Relaxed structures: MnFeNiO4

Hydrostatic pressure was applied to MnFeNiO4. The atoms and the lattice relaxed at each pressure.

MnFeNiO4 (Imma), at 2.5 GPa, spin-polarized, relaxed in PBEsol (VASP):
{"group": "Imma", "cell": {"a": 5.793, "b": 5.8, "c": 8.104}, "sites": [["Fe", "4e", 0, 0.25, 0.8793], ["Mn", "4c", 0.25, 0.25, 0.25], ["Ni", "4b", 0, 0, 0.5], ["O", "8h", 0, 0.0201, 0.2512], ["O", "8i", 0.236, 0.25, 0.4875]]}

MnFeNiO4 (Imma), at 5 GPa, spin-polarized, relaxed in PBEsol (VASP):
{"group": "Imma", "cell": {"a": 5.767, "b": 5.779, "c": 8.072}, "sites": [["Fe", "4e", 0, 0.25, 0.879], ["Mn", "4c", 0.25, 0.25, 0.25], ["Ni", "4b", 0, 0, 0.5], ["O", "8h", 0, 0.0201, 0.2512], ["O", "8i", 0.236, 0.25, 0.4878]]}

MnFeNiO4 (Imma), at 7.5 GPa, spin-polarized, relaxed in PBEsol (VASP):
{"group": "Imma", "cell": {"a": 5.743, "b": 5.76, "c": 8.04}, "sites": [["Fe", "4e", 0, 0.25, 0.8786], ["Mn", "4c", 0.25, 0.25, 0.25], ["Ni", "4b", 0, 0, 0.5], ["O", "8h", 0, 0.02, 0.2512], ["O", "8i", 0.236, 0.25, 0.4881]]}
